Relaxed structures: CuAlTe2

In CuAlTe2, one Al atom in 8 was replaced by Cr, Mo or Pd. All runs used one cell of 32 atoms, in which the atoms and the lattice relaxed.

Cr substituting for Al in CuAlTe2 (I-42d), 1 in 8, spin-polarized, relaxed in r2SCAN (VASP):
{"group": "I-4", "cell": {"a": 8.56, "c": 23.944}, "sites": [["Al", "2a", 0, 0, 0], ["Al", "2b", 0, 0, 0.5], ["Al", "2c", 0, 0.5, 0.25], ["Al", "8g", 0.2471, 0.2477, 0.3743], ["Cr", "2d", 0, 0.5, 0.75], ["Cu", "4e", 0, 0, 0.251], ["Cu", "4f", 0, 0.5, 0.5016], ["Cu", "8g", 0.2481, 0.7501, 0.3752], ["Te", "8g", 0.003, 0.7468, 0.9367], ["Te", "8g", 0.0039, 0.2459, 0.1876], ["Te", "8g", 0.0045, 0.7442, 0.4384], ["Te", "8g", 0.0055, 0.2431, 0.6873]]}

Cr substituting for Al in CuAlTe2 (I-42d), 1 in 8, spin-polarized, relaxed in PBEsol (GPAW):
{"group": "I-4", "cell": {"a": 8.493, "c": 23.75}, "sites": [["Al", "2a", 0, 0, 0], ["Al", "2b", 0, 0, 0.5], ["Al", "2c", 0, 0.5, 0.25], ["Al", "8g", 0.2468, 0.7517, 0.6261], ["Cr", "2d", 0, 0.5, 0.75], ["Cu", "4e", 0, 0, 0.2508], ["Cu", "4f", 0, 0.5, 0.5009], ["Cu", "8g", 0.2482, 0.7508, 0.375], ["Te", "8g", 0.0055, 0.744, 0.9368], ["Te", "8g", 0.006, 0.743, 0.4378], ["Te", "8g", 0.0062, 0.2436, 0.1876], ["Te", "8g", 0.008, 0.2451, 0.6888]]}

Mo substituting for Al in CuAlTe2 (I-42d), 1 in 8, spin-polarized, relaxed in r2SCAN (VASP):
{"group": "I-4", "cell": {"a": 8.539, "c": 24.065}, "sites": [["Al", "2a", 0, 0, 0], ["Al", "2b", 0, 0, 0.5], ["Al", "2c", 0, 0.5, 0.25], ["Al", "8g", 0.2466, 0.2505, 0.3753], ["Cu", "4e", 0, 0, 0.2506], ["Cu", "4f", 0, 0.5, 0.5014], ["Cu", "8g", 0.2498, 0.7501, 0.3751], ["Mo", "2d", 0, 0.5, 0.75], ["Te", "8g", 0.0029, 0.7469, 0.937], ["Te", "8g", 0.0043, 0.2459, 0.1877], ["Te", "8g", 0.0043, 0.2458, 0.6872], ["Te", "8g", 0.0064, 0.7444, 0.4384]]}

Mo substituting for Al in CuAlTe2 (I-42d), 1 in 8, spin-polarized, relaxed in PBEsol (GPAW):
{"group": "I-4", "cell": {"a": 8.474, "c": 23.901}, "sites": [["Al", "2a", 0, 0, 0], ["Al", "2b", 0, 0, 0.5], ["Al", "2c", 0, 0.5, 0.25], ["Al", "8g", 0.2469, 0.249, 0.3749], ["Cu", "4e", 0, 0, 0.2506], ["Cu", "4f", 0, 0.5, 0.5012], ["Cu", "8g", 0.2496, 0.2502, 0.125], ["Mo", "2d", 0, 0.5, 0.75], ["Te", "8g", 0.0052, 0.7445, 0.937], ["Te", "8g", 0.0059, 0.2437, 0.1877], ["Te", "8g", 0.0076, 0.2465, 0.6882], ["Te", "8g", 0.0084, 0.7426, 0.4382]]}

Pd substituting for Al in CuAlTe2 (I-42d), 1 in 8, relaxed in r2SCAN (VASP):
{"group": "I-4", "cell": {"a": 8.553, "c": 23.817}, "sites": [["Al", "2a", 0, 0, 0], ["Al", "2b", 0, 0, 0.5], ["Al", "2c", 0, 0.5, 0.25], ["Al", "8g", 0.2436, 0.7529, 0.6272], ["Cu", "4e", 0, 0, 0.2517], ["Cu", "4f", 0, 0.5, 0.5012], ["Cu", "8g", 0.2479, 0.2484, 0.6252], ["Pd", "2d", 0, 0.5, 0.75], ["Te", "8g", 0.0022, 0.746, 0.9364], ["Te", "8g", 0.0036, 0.2456, 0.1875], ["Te", "8g", 0.0045, 0.7445, 0.4379], ["Te", "8g", 0.009, 0.2445, 0.6895]]}

Pd substituting for Al in CuAlTe2 (I-42d), 1 in 8, relaxed in PBEsol (GPAW):
{"group": "I-4", "cell": {"a": 8.489, "c": 23.673}, "sites": [["Al", "2a", 0, 0, 0], ["Al", "2b", 0, 0, 0.5], ["Al", "2c", 0, 0.5, 0.25], ["Al", "8g", 0.2423, 0.7525, 0.6276], ["Cu", "4e", 0, 0, 0.2514], ["Cu", "4f", 0, 0.5, 0.501], ["Cu", "8g", 0.2482, 0.7513, 0.3749], ["Pd", "2d", 0, 0.5, 0.75], ["Te", "8g", 0.0045, 0.7437, 0.9364], ["Te", "8g", 0.0055, 0.2433, 0.1875], ["Te", "8g", 0.0058, 0.7425, 0.4377], ["Te", "8g", 0.0122, 0.245, 0.6901]]}
